Computed properties of Ba3RuS6 (R-3c)

This crystal was modelled from Sr3RuO6 (R-3) by replacing O by S, then replacing Sr by Ba.

The geometry is from r2SCAN (VASP, 520 eV cutoff) under symmetry constraints. Values from PBEsol (VASP) follow a separate relaxation.

Computing times, on virtual CPUs of a shared Intel Xeon server
Method | k-points | One run
r2SCAN (VASP) | 4×4×4 | not given
r2SCAN (GPAW) | 4×4×4 | 8 min on 8 CPUs
PBEsol (VASP) | 4×4×4 | not given
r2SCAN-L (VASP) | 4×4×4 | not given
One run is the wall time to compute the 20-atom cell from scratch, at fixed geometry with those k-points, plus any analysis of its bands, orbitals and charges, which differs between methods.

The cell's proportions changed by 56% as it relaxed. A machine-learned potential finds that this structure, once disturbed, distorts and gains at least 58 meV per atom. The formation energy's elemental references include the S8 molecule. The density of states is a broadened average over interpolated bands, and can be 20% or more from the value at the Fermi level itself.

The crystal is trigonal (R-3c). Its primitive cell in POSCAR format:
Ba3RuS6
1.0
5.534 3.1951 5.2762
-5.534 3.1951 5.2762
0 -6.3901 5.2762
S Ba Ru
12 6 2
Direct
0.5798 0.4142 0.2327
0.4202 0.5858 0.7673
0.2327 0.5798 0.4142
0.7673 0.4202 0.5858
0.4142 0.2327 0.5798
0.5858 0.7673 0.4202
0.9142 0.0798 0.7327
0.0858 0.9202 0.2673
0.7327 0.9142 0.0798
0.2673 0.0858 0.9202
0.0798 0.7327 0.9142
0.9202 0.2673 0.0858
0.0944 0.4056 0.75
0.9056 0.5944 0.25
0.75 0.0944 0.4056
0.25 0.9056 0.5944
0.4056 0.75 0.0944
0.5944 0.25 0.9056
0 0 0
0.5 0.5 0.5

Formation energy (eV/atom): r2SCAN gives −1.368, PBEsol gives −1.234
Volume per atom (Å³): r2SCAN gives 27.99, PBEsol gives 26.58
Density of states within 0.4 eV of E_F (states/eV per atom): r2SCAN gives 0.85, PBEsol gives 0.75

It has no band gap in r2SCAN, and the states at the Fermi level are mainly S p and Ru d. The machine-learned potential MACE-MPA-0 has no result, as it relaxes the parent to another structure.